Relaxed structures: Hf3In4

Films of Hf3In4 were cut with (100) or (110) faces. Each has the bulk's composition, and bare surfaces. The in-plane lattice was held at the bulk's, and all atoms relaxed.

The (100) surface of Hf3In4 (P4/mbm), 15.2 Å film, relaxed in r2SCAN:
21
Lattice="10.2124 0 0 0 3.1175 0 0 0 27.3141" pbc="T T F"
In 5.596 1.559 6.531
Hf 8.249 0 6.765
In 3.027 1.559 7.888
Hf 10.18 1.559 8.525
In 7.175 1.559 9.139
Hf 1.881 0 10.37
In 4.556 1.559 10.65
In 9.708 1.559 11.575
Hf 7.026 0 11.779
In 2.12 1.559 13.089
Hf 5.106 1.559 13.657
In 8.093 1.559 14.225
Hf 3.187 0 15.535
In 0.504 1.559 15.739
In 5.656 1.559 16.664
Hf 8.332 0 16.944
In 3.038 1.559 18.176
Hf 0.032 1.559 18.789
In 7.185 1.559 19.426
Hf 1.963 0 20.549
In 4.616 1.559 20.783

The (100) surface of Hf3In4 (P4/mbm), 15.2 Å film, relaxed in PBEsol:
21
Lattice="10.1344 0 0 0 3.0861 0 0 0 27.3141" pbc="T T F"
In 5.71 1.543 6.642
Hf 8.328 0 6.833
In 3.122 1.543 7.874
Hf 0.174 1.543 8.483
In 7.322 1.543 9.234
Hf 1.905 0 10.381
In 4.573 1.543 10.635
In 9.615 1.543 11.51
Hf 6.952 0 11.853
In 2.095 1.543 13.057
Hf 5.067 1.543 13.657
In 8.039 1.543 14.257
Hf 3.182 0 15.461
In 0.52 1.543 15.804
In 5.561 1.543 16.679
Hf 8.229 0 16.933
In 2.812 1.543 18.08
Hf 9.961 1.543 18.831
In 7.012 1.543 19.44
Hf 1.807 0 20.481
In 4.424 1.543 20.673

The (110) surface of Hf3In4 (P4/mbm), 14.3 Å film, relaxed in r2SCAN:
28
Lattice="3.1175 0 0 0 14.4426 0 0 0 25.5949" pbc="T T F"
Hf 0 3.611 6.653
In 1.559 9.335 6.818
In 1.559 12.329 6.818
In 1.559 1.086 7.164
In 1.559 6.135 7.164
Hf 0 8.067 9.137
Hf 0 13.597 9.137
Hf 1.559 3.611 9.214
Hf 1.559 10.832 9.512
In 1.559 1.184 10.954
In 1.559 6.037 10.954
In 1.559 8.874 11.715
In 1.559 12.79 11.715
Hf 0 3.611 12.069
Hf 0 10.832 13.526
In 1.559 1.653 13.88
In 1.559 5.568 13.88
In 1.559 8.405 14.641
In 1.559 13.258 14.641
Hf 1.559 3.611 16.083
Hf 1.559 10.832 16.38
Hf 0 0.846 16.458
Hf 0 6.376 16.458
In 1.559 8.307 18.43
In 1.559 13.356 18.43
In 1.559 2.114 18.777
In 1.559 5.107 18.777
Hf 0 10.832 18.942

The (110) surface of Hf3In4 (P4/mbm), 14.3 Å film, relaxed in PBEsol:
28
Lattice="3.0861 0 0 0 14.3322 0 0 0 25.5949" pbc="T T F"
Hf 0 3.583 6.699
In 1.543 9.266 6.852
In 1.543 12.232 6.852
In 1.543 1.064 7.232
In 1.543 6.103 7.232
Hf 1.543 3.583 9.217
Hf 0 8.039 9.178
Hf 0 13.459 9.178
Hf 1.543 10.749 9.553
In 1.543 1.171 10.932
In 1.543 5.996 10.932
In 1.543 8.802 11.749
In 1.543 12.697 11.749
Hf 0 3.583 12.062
Hf 0 10.749 13.533
In 1.543 1.636 13.846
In 1.543 5.531 13.846
In 1.543 8.337 14.663
In 1.543 13.162 14.663
Hf 1.543 3.583 16.042
Hf 0 0.873 16.416
Hf 0 6.293 16.416
Hf 1.543 10.749 16.378
In 1.543 8.23 18.363
In 1.543 13.269 18.363
In 1.543 2.1 18.743
In 1.543 5.066 18.743
Hf 0 10.749 18.896
